Relaxed structures: ZrTi2N3

Hydrostatic pressure was applied to ZrTi2N3. The atoms and the lattice relaxed at each pressure.

ZrTi2N3 (P-3m1), at 2.5 GPa, relaxed in PBEsol:
{"group": "P-3m1", "cell": {"a": 3.051, "c": 7.472}, "sites": [["N", "1b", 0, 0, 0.5], ["N", "2d", "1/3", "2/3", 0.184], ["Ti", "2d", "1/3", "2/3", 0.6586], ["Zr", "1a", 0, 0, 0]]}

ZrTi2N3 (P-3m1), at 5 GPa, relaxed in PBEsol:
{"group": "P-3m1", "cell": {"a": 3.042, "c": 7.453}, "sites": [["N", "1b", 0, 0, 0.5], ["N", "2d", "1/3", "2/3", 0.1842], ["Ti", "2d", "1/3", "2/3", 0.6586], ["Zr", "1a", 0, 0, 0]]}

ZrTi2N3 (P-3m1), at 7.5 GPa, relaxed in PBEsol:
{"group": "P-3m1", "cell": {"a": 3.033, "c": 7.434}, "sites": [["N", "1b", 0, 0, 0.5], ["N", "2d", "1/3", "2/3", 0.1844], ["Ti", "2d", "1/3", "2/3", 0.6586], ["Zr", "1a", 0, 0, 0]]}
